Relaxed structures: Zn2HfSnO6

Shear strain was applied to Zn2HfSnO6 between [0001] and [11-20]. The strain is the decrease of the right angle between them, in hundredths of a radian. Indices refer to the conventional cell of the ordered crystal (R3). Only the atoms relaxed in the strained cells.

Zn2HfSnO6 (R3), +1.5% shear strain between [0001] and [11-20], relaxed in PBE:
10
Lattice="-4.8032 -0.036 -3.0831 -4.8232 -2.7061 1.5415 -4.7832 2.634 1.5415" pbc="T T T"
O -6.126 0.715 -1.609
O -8.575 -0.957 -1.363
O -8.544 1.582 -0.084
Zn -10.314 -0.087 -0.01
Hf -7.164 -0.051 0
Zn -3.337 -0.034 0.01
Sn -0.023 0 -0.001
O -6.125 -1.819 0.134
O -8.553 -0.81 1.465
O -6.122 0.975 1.459

Zn2HfSnO6 (R3), +3% shear strain between [0001] and [11-20], relaxed in PBE:
10
Lattice="-4.8032 -0.072 -3.0831 -4.8432 -2.7421 1.5415 -4.7631 2.598 1.5415" pbc="T T T"
O -6.129 0.669 -1.61
O -8.594 -1.018 -1.352
O -8.533 1.524 -0.08
Zn -10.315 -0.173 -0.02
Hf -7.166 -0.101 0
Zn -3.322 -0.069 0.019
Sn -0.022 -0.001 -0.003
O -6.129 -1.866 0.124
O -8.549 -0.879 1.467
O -6.126 0.941 1.455

Zn2HfSnO6 (R3), +4.5% shear strain between [0001] and [11-20], relaxed in PBE:
10
Lattice="-4.8032 -0.1081 -3.0831 -4.8633 -2.7781 1.5415 -4.7431 2.562 1.5415" pbc="T T T"
O -6.131 0.624 -1.611
O -8.612 -1.08 -1.343
O -8.525 1.466 -0.076
Zn -10.315 -0.258 -0.029
Hf -7.167 -0.152 0
Zn -3.3 -0.105 0.027
Sn -0.02 -0.001 -0.005
O -6.135 -1.914 0.115
O -8.544 -0.948 1.47
O -6.133 0.908 1.453
